Computed properties of HfZr5O6 (P-6)

This crystal was modelled from HfTi5O6 (P-6; itself made from TiO by substitution) by replacing Ti by Zr.

Structure relaxed by PBEsol in the program VASP. Relaxed separately: the machine-learned potential PET-OMat-S.

Computing times, on virtual CPUs of a shared server
Method | k-points | One run
PBEsol (VASP) | 7×7×5 | 2.8 min on 1 CPU
PET-OMat-S | n/a | under 1 s on 1 CPU
One run is the wall time to compute the 12-atom cell from scratch, at fixed geometry with those k-points, plus any analysis of its bands, orbitals and charges, which differs between methods.

The density of states is a broadened average over interpolated bands, and can be 20% or more from the value at the Fermi level itself.

data_HfZr5O6
_symmetry_space_group_name_H-M 'P-6'
_symmetry_Int_Tables_number 174
_cell_length_a 5.239
_cell_length_b 5.239
_cell_length_c 6.317
_cell_angle_alpha 90
_cell_angle_beta 90
_cell_angle_gamma 120
loop_
_atom_site_label
_atom_site_fract_x
_atom_site_fract_y
_atom_site_fract_z
O1 0.4104 0.0034 0.2472
Zr1 0.3333 0.6667 0
Zr2 0 0 0.248
Zr3 0.6667 0.3333 0.5
Zr4 0.3333 0.6667 0.5
Hf1 0.6667 0.3333 0

At 0 K, PET-OMat-S finds no imaginary vibration in a supercell of 48 atoms.

Formation energy (eV/atom): PBEsol gives −2.816
Volume per atom (Å³): PBEsol gives 12.51, PET-OMat-S gives 12.83
Bulk modulus (GPa): PET-OMat-S gives 154
Density of states within 0.4 eV of E_F (states/eV per atom): PBEsol gives 0.09

It has no band gap in PBEsol, and the states at the Fermi level are mainly Zr d and O p.